Crystal record: Ti2NbCN2 (Immm)

The starting structure is that of TiN (Fm-3m), with 1/3 of the Ti replaced by Nb and 1/3 of the N replaced by C in one ordered arrangement.

We optimised the atoms and lattice with plane-wave PBEsol in VASP, keeping the symmetry. For comparison we relaxed it with the machine-learned potential SevenNet-l3i5.

Computing times, on virtual CPUs of a shared server
Method | k-points | One run
PBEsol (VASP) | 13×13×13 | 4.7 min on 2 CPUs
SevenNet-l3i5 | n/a | under 1 s on 1 CPU
One run is the wall time to compute the 6-atom cell from scratch, at fixed geometry with those k-points, plus any analysis of its bands, orbitals and charges, which differs between methods.

The density of states is a broadened average over interpolated bands, and can be 20% or more from the value at the Fermi level itself. The formation energy's elemental references include diamond-cubic C.

The crystal is orthorhombic (Immm). Its primitive cell in POSCAR format:
Ti2NbCN2
1.0
-3.0291 0 0
0 4.2949 0
1.5145 -2.1475 -4.5689
C N Ti Nb
1 2 2 1
Direct
0.5 0 0
0.8277 0.3277 0.6553
0.1723 0.6723 0.3447
0.8357 0.8357 0.6715
0.1643 0.1643 0.3285
0.5 0.5 0

Formation energy (eV/atom): PBEsol gives −1.453, SevenNet-l3i5 gives −1.281
Volume per atom (Å³): PBEsol gives 9.91, SevenNet-l3i5 gives 10.27
Bulk modulus (GPa): SevenNet-l3i5 gives 282
Density of states at E_F (states/eV per atom): PBEsol gives 0.36

It has no band gap in PBEsol, and the states at the Fermi level are mainly Ti d and Nb d.

At 0 K, SevenNet-l3i5 finds no imaginary vibration in a supercell of 48 atoms.